Computed properties of AgBO2 (I-42d)

AgBO2 was derived from LiBO2 (I-42d) by replacing Li by Ag.

Method
Structure relaxed by PBE in the program VASP. Also run on that structure: the hybrid HSE06@PBE (GPAW) and LAK (VASP). Relaxed separately: the machine-learned potential MACE-MPA-0.

Computing times, on virtual CPUs of a shared server
Method | k-points | One run
PBE (VASP) | 9×9×9 | not given
LAK (VASP) | 9×9×9 | not given
HSE06@PBE (GPAW) | 5×5×5 | 5.5 min on 4 CPUs
MACE-MPA-0 | n/a | 3.2 s on 1 CPU
One run is the wall time to compute the 8-atom cell from scratch, at fixed geometry with those k-points, plus any analysis of its bands, orbitals and charges, which differs between methods.

Structure
The crystal is tetragonal (I-42d). Its primitive cell in JSON:
{"lattice_angstrom": [[-2.3542, 2.3542, 3.4217], [2.3542, -2.3542, 3.4217], [2.3542, 2.3542, -3.4217]], "species": ["Ag", "Ag", "B", "B", "O", "O", "O", "O"], "fractional": [[0.25, 0.75, 0.5], [0.5, 0.5, 0.0], [0.75, 0.25, 0.5], [0.0, 0.0, 0.0], [0.7854, 0.625, 0.6604], [0.375, 0.0354, 0.1604], [0.875, 0.2146, 0.8396], [0.9646, 0.125, 0.3396]]}

Ag has 4 O at 2.42 Å; B has 4 O at 1.51 Å.

Stability
At 0 K, MACE-MPA-0 finds no imaginary vibration in a supercell of 64 atoms.

Properties
Property | Method and value
Band gap (eV) | PBE gives 1.23, HSE06@PBE gives 2.76, LAK gives 1.92
Formation energy (eV/atom) | PBE gives −1.379, MACE-MPA-0 gives −1.499
Volume per atom (Å³) | PBE gives 9.48, MACE-MPA-0 gives 9.53
Bulk modulus (GPa) | MACE-MPA-0 gives 177
Harmonic-mean electron mass (m_e) | PBE gives 0.470

In PBE the gap is indirect; the valence edge is mainly Ag d and O p; the conduction edge is mainly Ag s, O p and O s.